Relaxed structures: Pb2CdSnTe4

Biaxial strain was applied to Pb2CdSnTe4 in the (110) plane. Positive strain is tensile. The atoms and the rest of the lattice relaxed, so that the only stress is the imposed one.

Pb2CdSnTe4 (P4mm), relaxed in optPBE-vdW (VASP):
{"group": "P4mm", "cell": {"a": 4.585, "c": 12.864}, "sites": [["Cd", "1a", 0, 0, 0.2499], ["Pb", "1a", 0, 0, 0.7512], ["Pb", "1b", 0.5, 0.5, 0.4978], ["Sn", "1b", 0.5, 0.5, 0.0065], ["Te", "1a", 0, 0, 0.0089], ["Te", "1a", 0, 0, 0.4874], ["Te", "1b", 0.5, 0.5, 0.2463], ["Te", "1b", 0.5, 0.5, 0.7521]]}

Pb2CdSnTe4 (P4mm), relaxed in r2SCAN+SOC (our DFT code):
{"group": "P4mm", "cell": {"a": 4.53, "c": 12.696}, "sites": [["Cd", "1a", 0, 0, 0.2503], ["Pb", "1a", 0, 0, 0.7527], ["Pb", "1b", 0.5, 0.5, 0.4983], ["Sn", "1b", 0.5, 0.5, 0.0079], ["Te", "1a", 0, 0, 0.0099], ["Te", "1a", 0, 0, 0.4846], ["Te", "1b", 0.5, 0.5, 0.2448], ["Te", "1b", 0.5, 0.5, 0.7514]]}

Pb2CdSnTe4 (P4mm), relaxed in optB88-vdW (CP2K):
{"group": "P4mm", "cell": {"a": 4.604, "c": 12.939}, "sites": [["Cd", "1a", 0, 0, 0.2501], ["Pb", "1a", 0, 0, 0.7522], ["Pb", "1b", 0.5, 0.5, 0.4999], ["Sn", "1b", 0.5, 0.5, 0.0083], ["Te", "1a", 0, 0, 0.0093], ["Te", "1a", 0, 0, 0.4848], ["Te", "1b", 0.5, 0.5, 0.2449], ["Te", "1b", 0.5, 0.5, 0.7503]]}

Pb2CdSnTe4 (P4mm), -0.8% biaxial strain in the (110) plane, relaxed in r2SCAN (our DFT code):
{"group": "Cmm2", "cell": {"a": 6.36, "b": 6.422, "c": 12.604}, "sites": [["Cd", "2a", 0, 0, 0.2494], ["Pb", "2a", 0, 0, 0.7512], ["Pb", "2b", 0, 0.5, 0.4976], ["Sn", "2b", 0, 0.5, 0.0071], ["Te", "2a", 0, 0, 0.0099], ["Te", "2a", 0, 0, 0.486], ["Te", "2b", 0, 0.5, 0.2461], ["Te", "2b", 0, 0.5, 0.7527]]}

Pb2CdSnTe4 (P4mm), -0.8% biaxial strain in the (110) plane, relaxed in PBEsol (our DFT code):
{"group": "Cmm2", "cell": {"a": 6.269, "b": 6.33, "c": 12.436}, "sites": [["Cd", "2a", 0, 0, 0.2485], ["Pb", "2a", 0, 0, 0.7493], ["Pb", "2b", 0, 0.5, 0.4984], ["Sn", "2b", 0, 0.5, 0.0058], ["Te", "2a", 0, 0, 0.0092], ["Te", "2a", 0, 0, 0.4868], ["Te", "2b", 0, 0.5, 0.2475], ["Te", "2b", 0, 0.5, 0.7546]]}

Pb2CdSnTe4 (P4mm), -0.8% biaxial strain in the (110) plane, relaxed in optPBE-vdW (VASP):
{"group": "Cmm2", "cell": {"a": 6.432, "b": 6.495, "c": 12.764}, "sites": [["Cd", "2a", 0, 0, 0.2494], ["Pb", "2a", 0, 0, 0.7505], ["Pb", "2b", 0, 0.5, 0.4978], ["Sn", "2b", 0, 0.5, 0.006], ["Te", "2a", 0, 0, 0.009], ["Te", "2a", 0, 0, 0.4876], ["Te", "2b", 0, 0.5, 0.2468], ["Te", "2b", 0, 0.5, 0.7529]]}

Pb2CdSnTe4 (P4mm), -0.8% biaxial strain in the (110) plane, relaxed in r2SCAN+SOC (our DFT code):
{"group": "Cmm2", "cell": {"a": 6.355, "b": 6.418, "c": 12.593}, "sites": [["Cd", "2a", 0, 0, 0.2495], ["Pb", "2a", 0, 0, 0.7512], ["Pb", "2b", 0, 0.5, 0.4978], ["Sn", "2b", 0, 0.5, 0.0069], ["Te", "2a", 0, 0, 0.0101], ["Te", "2a", 0, 0, 0.4855], ["Te", "2b", 0, 0.5, 0.246], ["Te", "2b", 0, 0.5, 0.753]]}

Pb2CdSnTe4 (P4mm), -0.8% biaxial strain in the (110) plane, relaxed in HSE06 (our DFT code):
{"group": "Cmm2", "cell": {"a": 6.35, "b": 6.41, "c": 12.571}, "sites": [["Cd", "2a", 0, 0, 0.2496], ["Pb", "2a", 0, 0, 0.7516], ["Pb", "2b", 0, 0.5, 0.4976], ["Sn", "2b", 0, 0.5, 0.0072], ["Te", "2a", 0, 0, 0.0101], ["Te", "2a", 0, 0, 0.4857], ["Te", "2b", 0, 0.5, 0.246], ["Te", "2b", 0, 0.5, 0.7522]]}

Pb2CdSnTe4 (P4mm), -0.8% biaxial strain in the (110) plane, relaxed in optB88-vdW (CP2K):
{"group": "Cmm2", "cell": {"a": 6.459, "b": 6.522, "c": 12.835}, "sites": [["Cd", "2a", 0, 0, 0.2493], ["Pb", "2a", 0, 0, 0.7509], ["Pb", "2b", 0, 0.5, 0.4993], ["Sn", "2b", 0, 0.5, 0.0072], ["Te", "2a", 0, 0, 0.0097], ["Te", "2a", 0, 0, 0.4856], ["Te", "2b", 0, 0.5, 0.2461], ["Te", "2b", 0, 0.5, 0.7519]]}

Pb2CdSnTe4 (P4mm), -1.6% biaxial strain in the (110) plane, relaxed in r2SCAN (our DFT code):
{"group": "Cmm2", "cell": {"a": 6.309, "b": 6.433, "c": 12.502}, "sites": [["Cd", "2a", 0, 0, 0.2491], ["Pb", "2a", 0, 0, 0.7506], ["Pb", "2b", 0, 0.5, 0.4976], ["Sn", "2b", 0, 0.5, 0.0066], ["Te", "2a", 0, 0, 0.0098], ["Te", "2a", 0, 0, 0.4863], ["Te", "2b", 0, 0.5, 0.2466], ["Te", "2b", 0, 0.5, 0.7534]]}

Pb2CdSnTe4 (P4mm), -1.6% biaxial strain in the (110) plane, relaxed in PBEsol (our DFT code):
{"group": "Cmm2", "cell": {"a": 6.219, "b": 6.34, "c": 12.336}, "sites": [["Cd", "2a", 0, 0, 0.2483], ["Pb", "2a", 0, 0, 0.749], ["Pb", "2b", 0, 0.5, 0.4987], ["Sn", "2b", 0, 0.5, 0.0056], ["Te", "2a", 0, 0, 0.009], ["Te", "2a", 0, 0, 0.4868], ["Te", "2b", 0, 0.5, 0.2477], ["Te", "2b", 0, 0.5, 0.7549]]}

Pb2CdSnTe4 (P4mm), -1.6% biaxial strain in the (110) plane, relaxed in optPBE-vdW (VASP):
{"group": "Cmm2", "cell": {"a": 6.38, "b": 6.506, "c": 12.661}, "sites": [["Cd", "2a", 0, 0, 0.2491], ["Pb", "2a", 0, 0, 0.7501], ["Pb", "2b", 0, 0.5, 0.4979], ["Sn", "2b", 0, 0.5, 0.0057], ["Te", "2a", 0, 0, 0.009], ["Te", "2a", 0, 0, 0.4877], ["Te", "2b", 0, 0.5, 0.2471], ["Te", "2b", 0, 0.5, 0.7534]]}

Pb2CdSnTe4 (P4mm), -1.6% biaxial strain in the (110) plane, relaxed in r2SCAN+SOC (our DFT code):
{"group": "Cmm2", "cell": {"a": 6.304, "b": 6.431, "c": 12.491}, "sites": [["Cd", "2a", 0, 0, 0.2492], ["Pb", "2a", 0, 0, 0.7504], ["Pb", "2b", 0, 0.5, 0.4978], ["Sn", "2b", 0, 0.5, 0.0063], ["Te", "2a", 0, 0, 0.01], ["Te", "2a", 0, 0, 0.486], ["Te", "2b", 0, 0.5, 0.2466], ["Te", "2b", 0, 0.5, 0.7537]]}

Pb2CdSnTe4 (P4mm), -1.6% biaxial strain in the (110) plane, relaxed in HSE06 (our DFT code):
{"group": "Cmm2", "cell": {"a": 6.298, "b": 6.42, "c": 12.47}, "sites": [["Cd", "2a", 0, 0, 0.2492], ["Pb", "2a", 0, 0, 0.7509], ["Pb", "2b", 0, 0.5, 0.4977], ["Sn", "2b", 0, 0.5, 0.0066], ["Te", "2a", 0, 0, 0.01], ["Te", "2a", 0, 0, 0.4861], ["Te", "2b", 0, 0.5, 0.2466], ["Te", "2b", 0, 0.5, 0.753]]}

Pb2CdSnTe4 (P4mm), -1.6% biaxial strain in the (110) plane, relaxed in optB88-vdW (CP2K):
{"group": "Cmm2", "cell": {"a": 6.407, "b": 6.533, "c": 12.731}, "sites": [["Cd", "2a", 0, 0, 0.2489], ["Pb", "2a", 0, 0, 0.7502], ["Pb", "2b", 0, 0.5, 0.499], ["Sn", "2b", 0, 0.5, 0.0065], ["Te", "2a", 0, 0, 0.0098], ["Te", "2a", 0, 0, 0.486], ["Te", "2b", 0, 0.5, 0.2467], ["Te", "2b", 0, 0.5, 0.7528]]}

Pb2CdSnTe4 (P4mm), -2.4% biaxial strain in the (110) plane, relaxed in r2SCAN (our DFT code):
{"group": "Cmm2", "cell": {"a": 6.257, "b": 6.444, "c": 12.4}, "sites": [["Cd", "2a", 0, 0, 0.2488], ["Pb", "2a", 0, 0, 0.7501], ["Pb", "2b", 0, 0.5, 0.4978], ["Sn", "2b", 0, 0.5, 0.0063], ["Te", "2a", 0, 0, 0.0097], ["Te", "2a", 0, 0, 0.4865], ["Te", "2b", 0, 0.5, 0.247], ["Te", "2b", 0, 0.5, 0.7539]]}

Pb2CdSnTe4 (P4mm), -2.4% biaxial strain in the (110) plane, relaxed in PBEsol (our DFT code):
{"group": "Cmm2", "cell": {"a": 6.168, "b": 6.35, "c": 12.236}, "sites": [["Cd", "2a", 0, 0, 0.2481], ["Pb", "2a", 0, 0, 0.7487], ["Pb", "2b", 0, 0.5, 0.499], ["Sn", "2b", 0, 0.5, 0.0056], ["Te", "2a", 0, 0, 0.0088], ["Te", "2a", 0, 0, 0.4868], ["Te", "2b", 0, 0.5, 0.2479], ["Te", "2b", 0, 0.5, 0.7552]]}

Pb2CdSnTe4 (P4mm), -2.4% biaxial strain in the (110) plane, relaxed in optPBE-vdW (VASP):
{"group": "Cmm2", "cell": {"a": 6.328, "b": 6.517, "c": 12.558}, "sites": [["Cd", "2a", 0, 0, 0.2489], ["Pb", "2a", 0, 0, 0.7497], ["Pb", "2b", 0, 0.5, 0.4981], ["Sn", "2b", 0, 0.5, 0.0055], ["Te", "2a", 0, 0, 0.0089], ["Te", "2a", 0, 0, 0.4878], ["Te", "2b", 0, 0.5, 0.2474], ["Te", "2b", 0, 0.5, 0.7537]]}

Pb2CdSnTe4 (P4mm), -2.4% biaxial strain in the (110) plane, relaxed in r2SCAN+SOC (our DFT code):
{"group": "Cmm2", "cell": {"a": 6.253, "b": 6.444, "c": 12.39}, "sites": [["Cd", "2a", 0, 0, 0.2489], ["Pb", "2a", 0, 0, 0.7499], ["Pb", "2b", 0, 0.5, 0.4979], ["Sn", "2b", 0, 0.5, 0.006], ["Te", "2a", 0, 0, 0.0099], ["Te", "2a", 0, 0, 0.4862], ["Te", "2b", 0, 0.5, 0.247], ["Te", "2b", 0, 0.5, 0.7542]]}

Pb2CdSnTe4 (P4mm), -2.4% biaxial strain in the (110) plane, relaxed in HSE06 (our DFT code):
{"group": "Cmm2", "cell": {"a": 6.247, "b": 6.43, "c": 12.368}, "sites": [["Cd", "2a", 0, 0, 0.2489], ["Pb", "2a", 0, 0, 0.7503], ["Pb", "2b", 0, 0.5, 0.4978], ["Sn", "2b", 0, 0.5, 0.0063], ["Te", "2a", 0, 0, 0.0098], ["Te", "2a", 0, 0, 0.4864], ["Te", "2b", 0, 0.5, 0.247], ["Te", "2b", 0, 0.5, 0.7536]]}

Pb2CdSnTe4 (P4mm), -2.4% biaxial strain in the (110) plane, relaxed in optB88-vdW (CP2K):
{"group": "Cmm2", "cell": {"a": 6.355, "b": 6.545, "c": 12.628}, "sites": [["Cd", "2a", 0, 0, 0.2487], ["Pb", "2a", 0, 0, 0.7498], ["Pb", "2b", 0, 0.5, 0.4988], ["Sn", "2b", 0, 0.5, 0.006], ["Te", "2a", 0, 0, 0.0097], ["Te", "2a", 0, 0, 0.4864], ["Te", "2b", 0, 0.5, 0.2471], ["Te", "2b", 0, 0.5, 0.7534]]}

Pb2CdSnTe4 (P4mm), -2.4% biaxial strain in the (110) plane, other dimensions held, relaxed in r2SCAN (our DFT code):
{"group": "Cmm2", "cell": {"a": 6.257, "b": 6.411, "c": 12.4}, "sites": [["Cd", "2a", 0, 0, 0.2488], ["Pb", "2a", 0, 0, 0.75], ["Pb", "2b", 0, 0.5, 0.4979], ["Sn", "2b", 0, 0.5, 0.0062], ["Te", "2a", 0, 0, 0.0096], ["Te", "2a", 0, 0, 0.4866], ["Te", "2b", 0, 0.5, 0.247], ["Te", "2b", 0, 0.5, 0.754]]}

Pb2CdSnTe4 (P4mm), -2.4% biaxial strain in the (110) plane, other dimensions held, relaxed in PBEsol (our DFT code):
{"group": "Cmm2", "cell": {"a": 6.168, "b": 6.32, "c": 12.236}, "sites": [["Cd", "2a", 0, 0, 0.248], ["Pb", "2a", 0, 0, 0.7485], ["Pb", "2b", 0, 0.5, 0.4991], ["Sn", "2b", 0, 0.5, 0.0056], ["Te", "2a", 0, 0, 0.0087], ["Te", "2a", 0, 0, 0.4868], ["Te", "2b", 0, 0.5, 0.248], ["Te", "2b", 0, 0.5, 0.7553]]}

Pb2CdSnTe4 (P4mm), -2.4% biaxial strain in the (110) plane, other dimensions held, relaxed in optPBE-vdW (VASP):
{"group": "Cmm2", "cell": {"a": 6.328, "b": 6.484, "c": 12.558}, "sites": [["Cd", "2a", 0, 0, 0.2489], ["Pb", "2a", 0, 0, 0.7496], ["Pb", "2b", 0, 0.5, 0.4982], ["Sn", "2b", 0, 0.5, 0.0055], ["Te", "2a", 0, 0, 0.0088], ["Te", "2a", 0, 0, 0.4878], ["Te", "2b", 0, 0.5, 0.2474], ["Te", "2b", 0, 0.5, 0.7538]]}

Pb2CdSnTe4 (P4mm), -2.4% biaxial strain in the (110) plane, other dimensions held, relaxed in r2SCAN+SOC (our DFT code):
{"group": "Cmm2", "cell": {"a": 6.253, "b": 6.407, "c": 12.39}, "sites": [["Cd", "2a", 0, 0, 0.2489], ["Pb", "2a", 0, 0, 0.7498], ["Pb", "2b", 0, 0.5, 0.498], ["Sn", "2b", 0, 0.5, 0.0059], ["Te", "2a", 0, 0, 0.0097], ["Te", "2a", 0, 0, 0.4863], ["Te", "2b", 0, 0.5, 0.247], ["Te", "2b", 0, 0.5, 0.7543]]}

Pb2CdSnTe4 (P4mm), -2.4% biaxial strain in the (110) plane, other dimensions held, relaxed in HSE06 (our DFT code):
{"group": "Cmm2", "cell": {"a": 6.247, "b": 6.401, "c": 12.368}, "sites": [["Cd", "2a", 0, 0, 0.2488], ["Pb", "2a", 0, 0, 0.7502], ["Pb", "2b", 0, 0.5, 0.4979], ["Sn", "2b", 0, 0.5, 0.0062], ["Te", "2a", 0, 0, 0.0096], ["Te", "2a", 0, 0, 0.4865], ["Te", "2b", 0, 0.5, 0.247], ["Te", "2b", 0, 0.5, 0.7537]]}

Pb2CdSnTe4 (P4mm), -2.4% biaxial strain in the (110) plane, other dimensions held, relaxed in optB88-vdW (CP2K):
{"group": "Cmm2", "cell": {"a": 6.355, "b": 6.511, "c": 12.628}, "sites": [["Cd", "2a", 0, 0, 0.2487], ["Pb", "2a", 0, 0, 0.7497], ["Pb", "2b", 0, 0.5, 0.4989], ["Sn", "2b", 0, 0.5, 0.006], ["Te", "2a", 0, 0, 0.0096], ["Te", "2a", 0, 0, 0.4865], ["Te", "2b", 0, 0.5, 0.2472], ["Te", "2b", 0, 0.5, 0.7535]]}
